Monoclinic MoCo2As12 from first principles

The starting structure is that of MoMn2P12 (C2/c), with Mn replaced by Co, and P replaced by As.

Method
VASP relaxed the atoms and the lattice in PBE, with PBE PAW potentials (Co, As, Mo_pv), a 520 eV cutoff, Gaussian smearing of 0.1 eV and 5×5×3 k-points along the computed cell's own vectors. The spins are collinear and spin–orbit coupling is left out, so no moment has an orbital part. An atom's moment is the part within a sphere round it, so the atoms' moments needn't add up to the cell's.

Computing times, on virtual CPUs of a shared server
Method | k-points | Work | Runs | Total CPU time
PBE (VASP) | 5×5×3 | 1 cell of 30 atoms, relaxed | 4 | 8.2 h
A total includes any relaxation, mostly from another method's geometry, and further runs for band edges, spin states, other properties or references, whose cells and meshes can differ.

The PBE formation energy is against the pure elements, each relaxed by the same method, and has no fitted corrections. In a test on known compounds, such values lay typically 0.05 eV per atom from measured enthalpies, and over 0.18 in one case of ten. It doesn't show whether the crystal is stable against other compounds.

Structure
The crystal is monoclinic (C2/c). Its 30-atom cell in extended XYZ format, in Å:
30
Lattice="8.86 -3.0519 0.069 8.86 3.0519 0.069 -5.0487 0 10.0964" pbc="T T T"
Co 9.054 -1.938 5.555
Co 1.093 -1.938 9.727
Co 3.617 1.938 4.679
Co 11.579 1.938 0.507
As 9.101 -1.071 9.403
As 1.045 -1.071 5.879
As 3.57 1.071 0.831
As 11.626 1.071 4.355
As 3.582 0.766 8.388
As 6.565 0.766 6.895
As 10.224 1.976 2.463
As 4.972 1.976 2.723
As 2.448 -1.976 7.771
As 7.699 -1.976 7.512
As 7.897 -2.853 0.884
As 7.298 -2.853 4.302
As 4.774 2.853 9.351
As 5.373 2.853 5.932
As 4.389 -0.26 5.178
As 5.758 -0.26 10.104
As 8.282 0.26 5.056
As 6.913 0.26 0.13
As 13.603 1.164 1.565
As 1.592 1.164 3.621
As -0.932 -1.164 8.669
As 11.079 -1.164 6.613
As 6.106 -0.766 3.34
As 9.089 -0.766 1.846
Mo 5.073 -1.238 7.641
Mo 7.598 1.238 2.593

Spin moments in μB, in the same order of atoms:
PBE: 0.00 0.00 0.00 0.00 0.00 0.00 0.00 0.00 0.00 0.00 0.00 0.00 0.00 0.00 0.00 0.00 0.00 0.00 0.00 0.00 0.00 0.00 0.00 0.00 0.00 0.00 0.00 0.00 0.00 0.00

Results
Net spin moment of the 30-atom cell: PBE gives 0.00 μB
Formation energy: PBE gives −0.130 eV/atom
Volume: PBE gives 18.27 Å³ per atom

In PBE the state given has no atom with a moment of 0.1 μB or more, and no gap or one of under 0.1 eV. Its spins started with sizes of 2.5 μB on Co. The crystal was first relaxed from a start with parallel spins, and two other patterns of signs were then tried at that geometry. Both ended with much the same moments as the first. An order that wasn't tried may lie lower. The relaxation kept the symmetry of the atoms and their starting spins. Any distortions of under 0.02 Å were then averaged out.